Relaxed structures from a DFT study of Ru on Si's site in SiC (F-43m)

They can include metastable forms and reference structures, such as a clean host or a free molecule. Learned potentials proposed many of the starting structures, and made any amorphous part.

A periodic cell (C36RuSi35, charge +1, net moment 1 μB), relaxed in DD-RSH-CAM:
72
Lattice="0 -4.3567 8.7134 8.7134 0 4.3567 -4.3567 8.7134 0" pbc="T T T"
Ru 0.002 0.002 0.003
C 1.13 1.117 1.144
C -1.091 3.268 1.091
Si 2.208 -0.022 2.208
Si -0.018 2.2 2.202
Si -2.181 4.353 2.188
Si 2.173 4.351 2.18
Si 0 6.524 2.181
C 1.091 -1.094 3.275
C -1.093 1.091 3.273
C 3.276 1.089 3.281
C 1.091 3.269 3.278
C -1.091 5.442 3.27
C 3.264 5.437 3.272
C 1.085 7.617 3.271
Si 2.159 6.513 4.343
Si 0.001 0.003 4.359
Si 4.358 -0.003 4.366
Si 2.18 2.179 4.365
Si 6.516 2.196 4.376
Si 0 4.356 4.357
Si 4.352 4.354 4.363
Si -2.174 6.534 4.361
C 3.267 -1.091 5.449
C 1.089 1.088 5.446
C 5.441 1.092 5.45
C -1.085 3.262 5.438
C -3.269 5.446 5.442
C 3.267 3.268 5.451
C 1.088 5.445 5.455
C 5.445 5.44 5.451
C 3.232 7.6 5.498
Si 0.017 -2.155 6.514
Si 4.356 -2.173 6.536
Si 2.181 0.004 6.533
Si 0.002 2.177 6.534
Si 4.349 2.181 6.542
Si -2.157 4.376 6.511
Si 2.177 4.352 6.54
Si 6.506 0.021 6.563
Si 4.374 6.51 6.563
C 1.089 -1.088 7.624
C 5.434 -1.093 7.634
C -1.088 1.083 7.621
C 3.264 1.087 7.625
C -3.235 3.239 7.58
C 1.085 3.264 7.625
C 5.443 3.264 7.629
C -1.09 5.446 7.623
C 3.261 5.439 7.635
Si 2.194 -2.161 8.698
Si 6.529 -2.18 8.717
Si 0.001 -0.002 8.716
Si 4.348 0 8.716
Si -2.163 2.155 8.733
Si 2.172 2.171 8.71
Si 6.531 2.18 8.717
Si -0.005 4.351 8.71
Si 4.354 4.35 8.717
C 5.432 -3.27 9.797
C 3.269 -1.089 9.81
C 7.618 -1.085 9.796
C 1.087 1.083 9.804
C 5.444 1.085 9.803
C -1.088 3.258 9.804
C 3.262 3.258 9.8
Si 4.355 -2.182 10.896
Si 6.532 -0.001 10.894
Si 4.332 2.15 10.873
Si 2.148 4.332 10.867
C 7.584 -3.244 11.931
C 5.441 -1.088 11.981

A periodic cell (C36RuSi35), relaxed in DD-RSH-CAM:
72
Lattice="0 -4.3567 8.7134 8.7134 0 4.3567 -4.3567 8.7134 0" pbc="T T T"
C 1.145 1.146 1.143
C -1.088 3.272 1.091
Si 2.199 -0.002 2.195
Si 0 2.197 2.193
Si -2.178 4.357 2.183
Si 2.18 4.359 2.18
Si 0.002 6.532 2.179
C 1.094 -1.089 3.269
C -1.088 1.093 3.264
C 3.282 1.094 3.28
C 1.095 3.28 3.278
C -1.089 5.446 3.268
C 3.265 5.444 3.271
C 1.087 7.622 3.268
Si 0.002 0.006 4.349
Si 4.363 0.001 4.362
Si -2.177 2.179 4.354
Si 2.183 2.183 4.36
Si 6.521 2.198 4.362
Si 0 4.356 4.357
Si 4.354 4.364 4.36
Si -2.175 6.536 4.357
Si 2.161 6.52 4.354
C 3.27 -1.09 5.445
C 1.093 1.089 5.441
C 5.445 1.093 5.449
C -1.083 3.26 5.434
C 3.269 3.272 5.45
C -3.266 5.446 5.442
C 1.08 5.437 5.452
C 5.447 5.444 5.451
C 3.22 7.576 5.497
Si 0.005 -2.162 6.517
Si 4.355 -2.178 6.535
Si 2.182 0.002 6.532
Si 6.521 0.007 6.548
Si 0.003 2.174 6.531
Si 4.356 2.182 6.537
Si -2.167 4.359 6.518
Si 2.176 4.354 6.539
Si 4.363 6.52 6.555
C 1.095 -1.089 7.619
C 5.433 -1.093 7.629
C -1.078 1.076 7.62
C 3.266 1.09 7.622
C -3.219 3.215 7.575
C 1.084 3.263 7.624
C 5.445 3.267 7.627
C -1.092 5.444 7.62
C 3.263 5.433 7.637
Ru 0.005 -4.356 8.715
Si 2.195 -2.163 8.709
Si 6.53 -2.178 8.712
Si 0.006 -0.006 8.712
Si 4.356 0.002 8.711
Si -2.162 2.16 8.719
Si 2.176 2.175 8.711
Si -0.007 4.355 8.709
Si 4.356 4.352 8.72
C 5.431 -3.265 9.793
C 3.276 -1.076 9.804
C 7.622 -1.079 9.787
C 1.089 1.086 9.802
C 5.449 1.083 9.792
C -1.088 3.263 9.803
C 3.264 3.261 9.802
Si 4.357 -2.172 10.892
Si 6.536 0.001 10.887
Si 4.349 2.16 10.876
Si 2.161 4.352 10.876
C 7.573 -3.216 11.929
C 5.437 -1.074 11.98

A periodic cell (C36RuSi35, charge -2), relaxed in DD-RSH-CAM:
72
Lattice="0 -4.3567 8.7134 8.7134 0 4.3567 -4.3567 8.7134 0" pbc="T T T"
C 1.198 1.143 1.14
C -1.091 3.265 1.089
Si 2.205 0.002 2.176
Si 0.014 2.177 2.171
Si -2.18 4.356 2.179
Si -0.001 6.53 2.181
C 1.096 -1.089 3.261
C -1.085 1.091 3.256
C 3.281 1.095 3.288
C 1.094 3.279 3.271
C -1.092 5.442 3.269
C 3.258 5.455 3.273
C 1.068 7.619 3.268
Si 0.001 0.004 4.345
Si 4.358 0.004 4.368
Si -2.171 2.176 4.352
Si 2.183 2.185 4.357
Si 6.515 2.184 4.359
Si 0.001 4.351 4.354
Si 4.354 4.379 4.357
Si -2.183 6.531 4.357
Si 2.154 6.535 4.36
C 3.265 -1.094 5.448
C 1.094 1.088 5.438
C -1.079 3.261 5.429
C 3.267 3.279 5.448
C -3.267 5.44 5.449
C 1.076 5.43 5.447
C 5.43 1.097 5.453
C 5.451 5.449 5.451
C 3.168 7.572 5.495
Si -0.007 -2.186 6.538
Si 2.175 -0.002 6.534
Si 6.521 0.008 6.529
Si 0.002 2.171 6.531
Si 4.349 2.182 6.537
Si -2.164 4.356 6.538
Si 2.174 4.359 6.538
Si 0.006 6.534 6.536
Si 4.35 6.537 6.535
C 1.096 -1.102 7.622
C 5.432 -1.083 7.635
C -1.067 1.068 7.623
C 3.26 1.09 7.623
C -3.166 3.207 7.576
C 1.089 3.26 7.623
C 5.443 3.266 7.628
C -1.075 5.445 7.616
C 3.265 5.437 7.636
Ru 0.004 -4.352 8.715
Si 2.201 -2.184 8.712
Si 6.528 -2.176 8.711
Si 0.01 -0.012 8.712
Si 4.358 0.01 8.716
Si -2.154 2.17 8.711
Si 2.177 2.173 8.718
Si -0.003 4.359 8.704
Si 4.352 4.355 8.723
C 5.432 -3.265 9.785
C 3.277 -1.066 9.804
C 7.625 -1.081 9.789
C 1.089 1.082 9.805
C 5.453 1.089 9.791
C -1.071 3.258 9.803
C 3.261 3.262 9.811
Si 4.358 -2.171 10.892
Si 2.185 0.008 10.893
Si 6.538 0.007 10.89
Si 4.365 2.175 10.897
Si 2.153 4.357 10.895
C 7.519 -3.217 11.933
C 5.437 -1.06 11.981

A periodic cell (C36RuSi35, charge -4, net moment 2 μB), relaxed in DD-RSH-CAM:
72
Lattice="0 -4.3567 8.7134 8.7134 0 4.3567 -4.3567 8.7134 0" pbc="T T T"
Ru 0.005 0.011 0.005
C -1.087 3.273 1.093
C 1.193 1.175 1.178
Si 2.179 0.007 2.17
Si 0.015 2.169 2.165
Si -2.177 4.359 2.174
Si 2.186 4.358 2.183
Si 0 6.539 2.181
C 1.095 -1.09 3.274
C -1.085 1.1 3.266
C 3.284 1.087 3.287
C 1.09 3.287 3.277
C -1.088 5.445 3.268
C 3.257 5.448 3.269
C 1.077 7.625 3.27
Si -0.002 0.01 4.344
Si 2.179 2.184 4.349
Si 6.545 2.174 4.349
Si 4.365 0.005 4.369
Si -2.172 2.174 4.365
Si 0.003 4.357 4.36
Si 4.35 4.374 4.354
Si -2.184 6.533 4.358
Si 2.182 6.548 4.367
C 1.092 1.092 5.44
C -1.079 3.273 5.43
C 3.265 3.272 5.449
C -3.269 5.441 5.438
C 1.075 5.435 5.442
C 3.269 -1.094 5.451
C 5.443 1.094 5.453
C 5.445 5.44 5.452
C 3.171 7.54 5.534
Si -0.009 -2.191 6.543
Si 2.172 -0.002 6.535
Si 6.549 0 6.525
Si -0.009 2.174 6.533
Si 4.357 2.177 6.534
Si -2.193 4.351 6.548
Si 2.179 4.367 6.536
Si 0.008 6.53 6.541
Si 4.347 6.547 6.528
C -3.174 3.178 7.538
C 1.099 -1.095 7.621
C 5.432 -1.082 7.632
C -1.072 1.068 7.629
C 3.264 1.087 7.621
C 1.088 3.261 7.618
C 5.45 3.262 7.627
C -1.084 5.441 7.615
C 3.274 5.431 7.641
Si 2.177 -2.196 8.719
Si 6.532 -2.177 8.711
Si 0.01 -0.009 8.71
Si 4.36 0.001 8.716
Si -2.185 2.184 8.704
Si 2.177 2.175 8.713
Si 4.354 4.349 8.723
Si -0.01 4.359 8.702
C 5.43 -3.274 9.783
C 3.278 -1.071 9.801
C 7.627 -1.075 9.783
C 1.091 1.084 9.806
C 5.44 1.079 9.787
C -1.078 3.26 9.801
C 3.262 3.255 9.801
Si 4.357 -2.177 10.89
Si 6.534 0.004 10.891
Si 4.366 2.182 10.905
Si 2.18 4.365 10.9
C 7.524 -3.182 11.891
C 5.432 -1.067 11.983

A periodic cell (C36RuSi35, charge -3, net moment 3 μB), relaxed in DD-RSH-CAM:
72
Lattice="0 -4.3567 8.7134 8.7134 0 4.3567 -4.3567 8.7134 0" pbc="T T T"
Ru 0.006 0.005 0.004
C -1.087 3.274 1.094
C 1.181 1.179 1.181
Si 2.175 0.008 2.173
Si 0.013 2.174 2.171
Si -2.177 4.359 2.174
Si 2.186 4.356 2.184
Si 0.001 6.54 2.179
C 1.094 -1.089 3.276
C -1.087 1.101 3.268
C 3.285 1.087 3.285
C 1.089 3.288 3.28
C -1.088 5.447 3.268
C 3.258 5.448 3.27
C 1.082 7.625 3.269
Si -0.001 0.011 4.344
Si 2.179 2.184 4.349
Si 6.546 2.177 4.348
Si 4.368 0.004 4.367
Si -2.174 2.176 4.365
Si 0.003 4.358 4.361
Si 4.351 4.372 4.355
Si -2.184 6.536 4.357
Si 2.184 6.546 4.369
C 3.27 -1.092 5.448
C 1.093 1.092 5.442
C -1.078 3.272 5.43
C 3.267 3.271 5.449
C -3.269 5.443 5.436
C 1.076 5.436 5.445
C 5.447 1.093 5.452
C 5.445 5.441 5.451
C 3.182 7.54 5.539
Si -0.009 -2.184 6.536
Si 2.173 -0.004 6.535
Si 6.548 -0.003 6.53
Si -0.009 2.176 6.533
Si 4.359 2.179 6.534
Si -2.193 4.348 6.541
Si 2.18 4.364 6.537
Si 0.005 6.532 6.539
Si 4.348 6.543 6.533
C -3.183 3.179 7.534
C 1.098 -1.093 7.622
C 5.431 -1.086 7.631
C -1.075 1.068 7.628
C 3.265 1.087 7.62
C 1.087 3.261 7.619
C 5.45 3.262 7.626
C -1.089 5.44 7.615
C 3.273 5.428 7.643
Si 2.176 -2.191 8.721
Si 6.533 -2.176 8.712
Si 0.008 -0.01 8.711
Si 4.36 -0.003 8.715
Si -2.188 2.183 8.705
Si 2.178 2.176 8.713
Si 4.355 4.346 8.724
Si -0.012 4.356 8.704
C 5.428 -3.274 9.785
C 3.278 -1.073 9.801
C 7.627 -1.072 9.781
C 1.092 1.084 9.806
C 5.44 1.077 9.785
C -1.083 3.262 9.801
C 3.263 3.254 9.801
Si 4.357 -2.175 10.89
Si 6.534 0.002 10.889
Si 4.366 2.179 10.899
Si 2.184 4.366 10.897
C 7.536 -3.178 11.889
C 5.43 -1.07 11.984

A periodic cell (C36RuSi35, charge -1, net moment 1 μB), relaxed in DD-RSH-CAM:
72
Lattice="0 -4.3567 8.7134 8.7134 0 4.3567 -4.3567 8.7134 0" pbc="T T T"
C 1.176 1.146 1.141
C -1.09 3.266 1.089
Si 2.202 0.002 2.184
Si 0.008 2.185 2.18
Si -2.179 4.356 2.179
Si 0 6.531 2.179
C 1.095 -1.089 3.264
C -1.087 1.091 3.259
C 3.281 1.094 3.284
C 1.094 3.279 3.274
C -1.091 5.443 3.267
C 3.261 5.451 3.272
C 1.076 7.62 3.268
Si 0.001 0.005 4.346
Si 4.361 0.003 4.365
Si -2.173 2.178 4.353
Si 2.183 2.184 4.359
Si 6.517 2.188 4.359
Si 0.001 4.354 4.354
Si 4.354 4.373 4.358
Si -2.179 6.533 4.356
Si 2.157 6.528 4.359
C 3.267 -1.091 5.447
C 1.094 1.088 5.439
C -1.079 3.261 5.43
C 3.267 3.276 5.448
C -3.266 5.443 5.445
C 1.078 5.432 5.449
C 5.436 1.095 5.452
C 5.449 5.448 5.45
C 3.186 7.572 5.499
Si -0.002 -2.177 6.53
Si 4.36 -2.179 6.536
Si 2.178 0 6.534
Si 6.52 0.006 6.538
Si 0.003 2.173 6.531
Si 4.352 2.182 6.538
Si -2.164 4.356 6.529
Si 2.175 4.357 6.538
Si 4.353 6.529 6.544
C 1.096 -1.097 7.621
C 5.431 -1.087 7.634
C -1.071 1.071 7.621
C 3.263 1.091 7.624
C -3.184 3.21 7.572
C 1.087 3.262 7.624
C 5.444 3.267 7.627
C -1.081 5.444 7.617
C 3.264 5.435 7.637
Ru 0.005 -4.356 8.715
Si 2.198 -2.176 8.711
Si 6.529 -2.176 8.712
Si 0.008 -0.011 8.712
Si 4.356 0.006 8.715
Si -2.157 2.166 8.712
Si 2.177 2.175 8.716
Si -0.005 4.357 8.706
Si 4.354 4.354 8.723
C 5.431 -3.265 9.789
C 3.277 -1.07 9.804
C 7.624 -1.079 9.788
C 1.089 1.084 9.803
C 5.452 1.086 9.791
C -1.079 3.26 9.803
C 3.263 3.263 9.809
Si 4.357 -2.171 10.893
Si 2.183 0.006 10.894
Si 6.538 0.004 10.889
Si 4.361 2.168 10.888
Si 2.156 4.357 10.888
C 7.542 -3.215 11.931
C 5.436 -1.066 11.981
